Crystal record: Sn2SbTaO6 (I4/m)

This crystal was derived from Ca2BiTaO6 (I4/m; itself made from SrRuO3 by substitution) by replacing Bi by Sb, then replacing Ca by Sn.

Method
Structure relaxed by PBE in our DFT code. Also run on that structure: the hybrid HSE06@PBE (GPAW). Relaxed separately: the machine-learned potential SevenNet-0.

Computing times, on virtual CPUs of a shared Intel Xeon (Granite Rapids) server
Method | k-points | One run
PBE (our DFT code) | 6×6×6 | 28 s on 1 CPU
r2SCAN (our DFT code) | 6×6×6 | 3.2 min on 2 CPUs
HSE06@PBE (GPAW) | 3×3×3 | not given
SevenNet-0 | n/a | under 1 s on 1 CPU
One run is the wall time to compute the 10-atom cell from scratch, at fixed geometry with those k-points, plus any analysis of its bands, orbitals and charges, which differs between methods.

A machine-learned potential finds that this structure, once disturbed, distorts and gains at least 176 meV per atom.

Structure
The crystal is tetragonal (I4/m). Its primitive cell in POSCAR format:
Sn2SbTaO6
1.0
-2.9348 2.9348 4.2546
2.9348 -2.9348 4.2546
2.9348 2.9348 -4.2546
O Sn Ta Sb
6 2 1 1
Direct
0.3052 0.8432 0.1484
0.8432 0.6948 0.5381
0.1568 0.3052 0.4619
0.6948 0.1568 0.8516
0.2342 0.2342 0
0.7658 0.7658 0
0.75 0.25 0.5
0.25 0.75 0.5
0 0 0
0.5 0.5 0

Ta has 6 O at 1.99 to 2.01 Å; Sn has 8 O at 2.58 to 2.94 Å; Sb has 6 O at 2.26 to 2.32 Å.

Properties
Property | Method and value
Band gap (eV) | PBE gives 0.65, HSE06@PBE gives 1.49
Formation energy (eV/atom) | PBE gives −1.566, SevenNet-0 gives −1.630
Volume per atom (Å³) | PBE gives 14.66, SevenNet-0 gives 14.68
Harmonic-mean electron mass (m_e) | PBE gives 0.373
Harmonic-mean hole mass (m_e) | PBE gives 0.39
Highest TO phonon at Γ (cm⁻¹) | PBE gives 730, SevenNet-0 gives 695

In PBE the gap is indirect; the valence edge is mainly O p and Sb s; the conduction edge is mainly Sn p.

Stability
At 0 K, PBE finds it unstable, with imaginary vibration at the zone centre (down to 186i cm⁻¹).